TaWV2S8 (Pmm2)

The starting structure is that of WS2 (P6_3/mmc), with 1/2 of the W replaced by V and 1/4 of the W replaced by Ta in one ordered arrangement.

The geometry is from r2SCAN+D3(BJ) (our DFT code, 500 eV cutoff) under symmetry constraints. Values from the hybrid HSE06+D3(BJ) (our DFT code) and rVV10 (our DFT code) follow a separate relaxation.

Computing times, on virtual CPUs of a shared AMD EPYC server
Method | k-points | One run
r2SCAN+D3(BJ) (our DFT code) | 10×3×6 | 2.7 min on 1 CPU
rVV10 (our DFT code) | 10×3×6 | 2.1 min on 1 CPU
r2SCAN (our DFT code) | 10×3×6 | 2.1 min on 1 CPU
TM (VASP) | 10×3×6 | not given
HSEsol (our DFT code) | 5×2×3 | 2.1 min on 2 CPUs
HSE06+D3(BJ) (our DFT code) | 10×3×6 | 2.5 min on 8 CPUs
PBEsol+DMFT (w2dynamics) | 12×6×4 | not given
One run is the wall time to compute the 12-atom cell from scratch, at fixed geometry with those k-points, plus any analysis of its bands, orbitals and charges, which differs between methods. DMFT's k-points and times are for primitive cells, which can have fewer atoms, and one run covers its bands and all the iterations of its loop.

r2SCAN+D3(BJ) tends to overstate a metal's moments. The formation energy's elemental references include the S8 molecule. HSE06+D3(BJ) (our DFT code): In tests on layered crystals, this functional made a layer's own lattice about 1% too small, and put the layers about 3% too close. HSE06+D3(BJ) tends to make a metal's bands too wide and its moments too large, so a GGA is often nearer to measurement. The spins were started parallel, and another order may lie lower. The k-mesh alone can make changes of about 3% in the density of states, so its trend here is hardly resolved.

{"space_group": "Pmm2 (No. 25)", "abc_angstrom": [3.216, 12.147, 5.575], "angles": [90, 90, 90], "sites": [["S", "2h", 0.5, 0.3767, 0.6629], ["S", "2g", 0, 0.1277, 0.8403], ["S", "2g", 0, 0.3768, 0.1726], ["S", "2h", 0.5, 0.1245, 0.326], ["V", "1a", 0, 0, 0.1666], ["V", "1d", 0.5, 0.5, 0.3262], ["Ta", "1c", 0.5, 0, 0.6648], ["W", "1b", 0, 0.5, 0.839]]}

Method | Formation energy (eV/atom) | Spin moment per atom (μB) | Volume per atom (Å³) | Bulk modulus (GPa)
r2SCAN+D3(BJ) | −1.111 | 0.22 | 18.15 | n/a
HSE06+D3(BJ) | −1.128 | 0.23 | 17.02 | n/a
rVV10 | −0.994 | 0.15 | 18.71 | 53

It has no band gap in r2SCAN+D3(BJ). It has none in HSE06+D3(BJ) either. Dynamical mean-field theory (PBEsol+DMFT in w2dynamics; U = 4.9 eV and J = 0.64 eV on V d; a static U of 3 eV on S p) describes the paramagnet at 600 K. Such results depend on U and J, and some true Mott insulators stay metals. The paramagnet is a metal whose quasiparticles are damped, so its mass enhancement is rough. It has a mass enhancement of 1.5 and unscreened d moments of up to 0.8 μB.

At 0 K, r2SCAN+D3(BJ) finds no imaginary vibration at the zone centre.